Relaxed structures: ZrV2H4

Biaxial strain was applied to ZrV2H4 in the (110) plane. Positive strain is tensile. Indices refer to the conventional cell of the ordered crystal (I41/a). The atoms and the rest of the lattice relaxed, so that the only stress is the imposed one.

ZrV2H4 (I41/a), +1.2% biaxial strain in the (110) plane, relaxed in PBE (GPAW):
{"group": "C2/c", "cell": {"a": 7.63, "b": 7.984, "c": 5.451, "beta": 134.27}, "sites": [["H", "8f", 0.1782, 0.1859, 0.6146], ["H", "8f", 0.1843, 0.4342, 0.7538], ["V", "4a", 0, 0, 0], ["V", "4c", 0.25, 0.25, 0], ["Zr", "4e", 0, 0.3748, 0.25]]}

ZrV2H4 (I41/a), +2.4% biaxial strain in the (110) plane, relaxed in PBE (GPAW):
{"group": "C2/c", "cell": {"a": 7.548, "b": 8.078, "c": 5.45, "beta": 133.57}, "sites": [["H", "8f", 0.1756, 0.1864, 0.6131], ["H", "8f", 0.1831, 0.433, 0.7531], ["V", "4a", 0, 0, 0], ["V", "4c", 0.25, 0.25, 0], ["Zr", "4e", 0, 0.3745, 0.25]]}

ZrV2H4 (I41/a), +3.6% biaxial strain in the (110) plane, relaxed in PBE (GPAW):
{"group": "C2/c", "cell": {"a": 7.466, "b": 8.173, "c": 5.448, "beta": 132.84}, "sites": [["H", "8f", 0.1728, 0.1869, 0.6116], ["H", "8f", 0.1821, 0.4319, 0.7526], ["V", "4a", 0, 0, 0], ["V", "4c", 0.25, 0.25, 0], ["Zr", "4e", 0, 0.3742, 0.25]]}

ZrV2H4 (I41/a), +3.6% biaxial strain in the (110) plane, other dimensions held, relaxed in PBE (GPAW):
{"group": "C2/c", "cell": {"a": 7.713, "b": 8.173, "c": 5.553, "beta": 133.99}, "sites": [["H", "8f", 0.1769, 0.1858, 0.6153], ["H", "8f", 0.1846, 0.4332, 0.7548], ["V", "4a", 0, 0, 0], ["V", "4c", 0.25, 0.25, 0], ["Zr", "4e", 0, 0.3746, 0.25]]}
